Relaxed structures: Ni3Fe

In Ni3Fe, one Ni atom in 24 was replaced by Mg, Cr or Mo. All runs used one cell of 32 atoms, in which the atoms and the lattice relaxed.

Mg substituting for Ni in Ni3Fe (Pm-3m), 1 in 24, spin-polarized, relaxed in PBEsol:
{"group": "P4/mmm", "cell": {"a": 7.035, "c": 6.976}, "sites": [["Fe", "4j", 0.258, 0.258, 0], ["Fe", "4k", 0.2496, 0.2496, 0.5], ["Mg", "1a", 0, 0, 0], ["Ni", "1b", 0, 0, 0.5], ["Ni", "1c", 0.5, 0.5, 0], ["Ni", "1d", 0.5, 0.5, 0.5], ["Ni", "2e", 0, 0.5, 0.5], ["Ni", "2f", 0, 0.5, 0], ["Ni", "8s", 0, 0.2551, 0.2533], ["Ni", "8t", 0.2503, 0.5, 0.2516]]}

Cr substituting for Ni in Ni3Fe (Pm-3m), 1 in 24, spin-polarized, relaxed in PBEsol (doubtful):
{"group": "P4/mmm", "cell": {"a": 6.973, "c": 7.006}, "sites": [["Cr", "1a", 0, 0, 0], ["Fe", "4j", 0.2505, 0.2505, 0], ["Fe", "4k", 0.2501, 0.2501, 0.5], ["Ni", "1b", 0, 0, 0.5], ["Ni", "1c", 0.5, 0.5, 0], ["Ni", "1d", 0.5, 0.5, 0.5], ["Ni", "2e", 0, 0.5, 0.5], ["Ni", "2f", 0, 0.5, 0], ["Ni", "8s", 0, 0.2508, 0.2503], ["Ni", "8t", 0.25, 0.5, 0.2502]]}

Mo substituting for Ni in Ni3Fe (Pm-3m), 1 in 24, spin-polarized, relaxed in PBEsol (doubtful):
{"group": "P4/mmm", "cell": {"a": 6.992, "c": 7.041}, "sites": [["Fe", "4j", 0.254, 0.254, 0], ["Fe", "4k", 0.2503, 0.2503, 0.5], ["Mo", "1a", 0, 0, 0], ["Ni", "1b", 0, 0, 0.5], ["Ni", "1c", 0.5, 0.5, 0], ["Ni", "1d", 0.5, 0.5, 0.5], ["Ni", "2e", 0, 0.5, 0.5], ["Ni", "2f", 0, 0.5, 0], ["Ni", "8s", 0, 0.2537, 0.2529], ["Ni", "8t", 0.2502, 0.5, 0.2513]]}
